Computed properties of Hf2IrSi2 (Immm)

Hf2IrSi2 was built from Zr2PdSi2 (Immm) by replacing Zr by Hf, then replacing Pd by Ir.

Method
The DFT code relaxed the cell in r2SCAN, with the DFT code's soft PAW datasets, plane waves to 500 eV, Gaussian smearing of 0.1 eV. A copy was also relaxed with the hybrid HSE06, PBEsol and the machine-learned potential SevenNet-0.

Computing times, on virtual CPUs of a shared AMD EPYC server
Method | k-points | One run
r2SCAN | 11×11×11 | 86 s on 1 CPU
PBEsol | 11×11×11 | 54 s on 1 CPU
r2SCAN+rVV10 | 11×11×11 | 63 s on 1 CPU
HSE06 | 9×9×9 | 35 s on 8 CPUs
SevenNet-0 | n/a | under 1 s on 1 CPU
One run is the wall time to compute the 5-atom cell from scratch, at fixed geometry with those k-points, plus any analysis of its bands, orbitals and charges, which differs between methods.

HSE06 tends to make a metal's bands too wide and its moments too large, so a GGA is often nearer to measurement. The density of states is a broadened average over interpolated bands, and can be 20% or more from the value at the Fermi level itself.

Structure
data_Hf2IrSi2
_symmetry_space_group_name_H-M 'Immm'
_symmetry_Int_Tables_number 71
_cell_length_a 3.769
_cell_length_b 5.284
_cell_length_c 8.153
_cell_angle_alpha 90
_cell_angle_beta 90
_cell_angle_gamma 90
loop_
_atom_site_label
_atom_site_fract_x
_atom_site_fract_y
_atom_site_fract_z
Si1 0 0.2761 0
Hf1 0 0 0.293
Ir1 0.5 0 0

Stability
At 0 K, r2SCAN finds no imaginary vibration at the zone centre.

Properties
Property | r2SCAN | HSE06 | PBEsol | SevenNet-0
Formation energy (eV/atom) | −0.994 | −1.049 | −0.994 | −0.962
Volume per atom (Å³) | 16.23 | 16.25 | 16.03 | 16.60
Bulk modulus (GPa) | n/a | 198 | 197 | 180
Density of states at E_F (states/eV per atom) | 0.50 | 0.38 | 0.53 | n/a
Shear modulus (GPa) | n/a | 116 | 109 | 46
Debye temperature from elasticity (K) | n/a | 400 | 387 | 256
Highest phonon at Γ (cm⁻¹) | 464 | 466 | 472 | 390

It has no band gap in r2SCAN, and the states at the Fermi level are mainly Hf d and Ir d. It has none in HSE06 either.